Computed properties of Mn2Au3Cu (P4/mmm)

This crystal was built from Mn2Pd3Cu (P4/mmm) by replacing Pd by Au.

Method
The geometry is from PBEsol (our DFT code, 420 eV cutoff) under symmetry constraints. Single-point runs followed with LDA (VASP). Values from the hybrid HSEsol (our DFT code) and r2SCAN (our DFT code) follow a separate relaxation.

Computing times, on virtual CPUs of a shared AMD EPYC server
Method | k-points | One run
PBEsol (our DFT code) | 9×9×3 | 78 s on 1 CPU
LDA (VASP) | 9×9×3 | not given
r2SCAN (our DFT code) | 9×9×3 | 80 s on 1 CPU
HSEsol (our DFT code) | 9×9×3 | 45 s on 16 CPUs
PBEsol+DMFT (w2dynamics) | 16×16×4 | not given
One run is the wall time to compute the 12-atom cell from scratch, at fixed geometry with those k-points, plus any analysis of its bands, orbitals and charges, which differs between methods. DMFT's k-points and times are for primitive cells, which can have fewer atoms, and one run covers its bands and all the iterations of its loop.

The formation energy's elemental references include antiferromagnetic fcc Mn. HSEsol tends to make a metal's bands too wide and its moments too large, so a GGA is often nearer to measurement. HSEsol is HSE06's screened hybrid on PBEsol in place of PBE. The density of states is a broadened average over interpolated bands, and can be 20% or more from the value at the Fermi level itself. Bulk Mn2Au3Cu was computed with one antiparallel order, which can lower its symmetry. At its relaxed geometry under PBEsol, the parallel order ends about 155 meV per magnetic atom higher, and no other order was tried. A review of the runs doubts the density of states from HSEsol (our DFT code), as this method may have relaxed the cell to another structure than the given one.

Properties
Formation energy (eV/atom): PBEsol gives −0.008, r2SCAN gives −0.236
Volume per atom (Å³): PBEsol gives 14.96, HSEsol gives 15.76, r2SCAN gives 15.77
Bulk modulus (GPa): PBEsol gives 149
Density of states within 0.4 eV of E_F (states/eV per atom): PBEsol gives 0.53, HSEsol gives 0.28, r2SCAN gives 0.40, LDA gives 0.63
Shear modulus (GPa): PBEsol gives 46
Debye temperature from elasticity (K): PBEsol gives 246

It has no band gap in PBEsol. It has none in HSEsol either. The hybrid HSE06 in our DFT code has no result, as it relaxes the crystal to another structure. The machine-learned potential PET-OMat-S has no result, as it relaxes the parent to another structure. Dynamical mean-field theory (PBEsol+DMFT in w2dynamics; U = 6 eV and J = 0.76 eV on Mn d) describes the paramagnet at 600 K. Such results depend on U and J. The paramagnet is a metal whose carriers scatter strongly off the large moments of Mn, so no mass enhancement is given. It has unscreened d moments of up to 3.7 μB.

Stability
At 0 K, PBEsol finds no imaginary vibration at the zone centre, though r2SCAN finds almost no stiffness against one strain.

Structure
Tetragonal, P4/mmm (No. 123), with a = 2.862 Å, c = 10.956 Å
Mn 2g (0, 0, 0.1710)
Cu 1b (0, 0, 1/2)
Au 1c (1/2, 1/2, 0), 2h (1/2, 1/2, 0.3390)